Relaxed structures: BP

Hydrostatic pressure was applied to BP. The atoms and the lattice relaxed at each pressure.

BP (P63mc), at 4 GPa, relaxed in PBEsol (Quantum ESPRESSO):
{"group": "P6_3mc", "cell": {"a": 3.155, "c": 5.236}, "sites": [["B", "2b", "1/3", "2/3", 0.0005], ["P", "2b", "1/3", "2/3", 0.3745]]}

BP (P63mc), at 8 GPa, relaxed in PBEsol (Quantum ESPRESSO):
{"group": "P6_3mc", "cell": {"a": 3.133, "c": 5.201}, "sites": [["B", "2b", "1/3", "2/3", 0.0006], ["P", "2b", "1/3", "2/3", 0.3744]]}

BP (P63mc), at 16 GPa, relaxed in PBEsol (Quantum ESPRESSO):
{"group": "P6_3mc", "cell": {"a": 3.094, "c": 5.139}, "sites": [["B", "2b", "1/3", "2/3", 0.0007], ["P", "2b", "1/3", "2/3", 0.3743]]}

BP (P63mc), at 16 GPa, relaxed in LDA (VASP):
{"group": "P6_3mc", "cell": {"a": 3.081, "c": 5.118}, "sites": [["B", "2b", "1/3", "2/3", 0.0008], ["P", "2b", "1/3", "2/3", 0.3742]]}
